Relaxed structures: Zn2SiO4

A uniaxial stress strained Zn2SiO4 along [001]. Positive strain is tensile. Indices refer to the conventional cell of the ordered crystal (I-42d). The atoms and the rest of the lattice relaxed, so that the only stress is the imposed one.

Zn2SiO4 (I-42d), -1% uniaxial strain along [001], relaxed in PBEsol (VASP):
{"group": "I-42d", "cell": {"a": 7.062, "c": 6.373}, "sites": [["O", "16e", 0.0164, 0.6935, 0.8933], ["Si", "4b", 0, 0, 0.5], ["Zn", "8d", 0.1577, 0.25, 0.125]]}

Zn2SiO4 (I-42d), -2% uniaxial strain along [001], relaxed in PBEsol (VASP):
{"group": "I-42d", "cell": {"a": 7.09, "c": 6.309}, "sites": [["O", "16e", 0.0176, 0.6928, 0.894], ["Si", "4b", 0, 0, 0.5], ["Zn", "8d", 0.1587, 0.25, 0.125]]}

Zn2SiO4 (I-42d), -3% uniaxial strain along [001], relaxed in PBEsol (VASP):
{"group": "I-42d", "cell": {"a": 7.117, "c": 6.244}, "sites": [["O", "16e", 0.0189, 0.6922, 0.8948], ["Si", "4b", 0, 0, 0.5], ["Zn", "8d", 0.1595, 0.25, 0.125]]}

Zn2SiO4 (I-42d), -3% uniaxial strain along [001], other dimensions held, relaxed in PBEsol (VASP):
{"group": "I-42d", "cell": {"a": 7.033, "c": 6.244}, "sites": [["O", "16e", 0.0153, 0.695, 0.8929], ["Si", "4b", 0, 0, 0.5], ["Zn", "8d", 0.1607, 0.25, 0.125]]}
